Relaxed structures: W4S3Se5

The S and Se atoms of W4S3Se5 were arranged in different patterns on the sites that they share. All patterns used one cell of 12 atoms with 8 of these sites, and the atoms and the lattice relaxed.

W4S3Se5 (P3m1), P3m1 order with 30% unlike pairs, relaxed in PBE+D3(BJ) (VASP):
{"group": "P3m1", "cell": {"a": 3.231, "c": 25.062}, "sites": [["S", "1a", 0, 0, 0.5587], ["S", "1c", "2/3", "1/3", 0.3108], ["S", "1c", "2/3", "1/3", 0.8067], ["Se", "1a", 0, 0, 0.0568], ["Se", "1a", 0, 0, 0.1929], ["Se", "1a", 0, 0, 0.6884], ["Se", "1c", "2/3", "1/3", 0.4405], ["Se", "1c", "2/3", "1/3", 0.9364], ["W", "1a", 0, 0, 0.372], ["W", "1a", 0, 0, 0.8679], ["W", "1c", "2/3", "1/3", 0.1248], ["W", "1c", "2/3", "1/3", 0.62]]}

W4S3Se5 (P3m1), P3m1 order with 25% unlike pairs, relaxed in PBE+D3(BJ) (VASP):
{"group": "P3m1", "cell": {"a": 3.231, "c": 25.094}, "sites": [["S", "1a", 0, 0, 0.0605], ["S", "1a", 0, 0, 0.5649], ["S", "1a", 0, 0, 0.6883], ["Se", "1a", 0, 0, 0.19], ["Se", "1c", "2/3", "1/3", 0.3106], ["Se", "1c", "2/3", "1/3", 0.4466], ["Se", "1c", "2/3", "1/3", 0.8065], ["Se", "1c", "2/3", "1/3", 0.9424], ["W", "1a", 0, 0, 0.3786], ["W", "1a", 0, 0, 0.8744], ["W", "1c", "2/3", "1/3", 0.1216], ["W", "1c", "2/3", "1/3", 0.6266]]}

W4S3Se5 (P3m1), P3m1 order with 15% unlike pairs, relaxed in PBE+D3(BJ) (VASP):
{"group": "P3m1", "cell": {"a": 3.232, "c": 25.096}, "sites": [["S", "1a", 0, 0, 0.5606], ["S", "1c", "2/3", "1/3", 0.4446], ["S", "1c", "2/3", "1/3", 0.8084], ["Se", "1a", 0, 0, 0.0586], ["Se", "1a", 0, 0, 0.1945], ["Se", "1a", 0, 0, 0.6901], ["Se", "1c", "2/3", "1/3", 0.3151], ["Se", "1c", "2/3", "1/3", 0.9379], ["W", "1a", 0, 0, 0.3834], ["W", "1a", 0, 0, 0.8696], ["W", "1c", "2/3", "1/3", 0.1265], ["W", "1c", "2/3", "1/3", 0.6218]]}

W4S3Se5 (P3m1), P3m1 order with 10% unlike pairs, relaxed in PBE+D3(BJ) (VASP):
{"group": "P3m1", "cell": {"a": 3.231, "c": 25.102}, "sites": [["S", "1a", 0, 0, 0.5616], ["S", "1a", 0, 0, 0.685], ["S", "1c", "2/3", "1/3", 0.4454], ["Se", "1a", 0, 0, 0.0594], ["Se", "1a", 0, 0, 0.1953], ["Se", "1c", "2/3", "1/3", 0.3159], ["Se", "1c", "2/3", "1/3", 0.8032], ["Se", "1c", "2/3", "1/3", 0.9391], ["W", "1a", 0, 0, 0.3842], ["W", "1a", 0, 0, 0.8712], ["W", "1c", "2/3", "1/3", 0.1274], ["W", "1c", "2/3", "1/3", 0.6233]]}
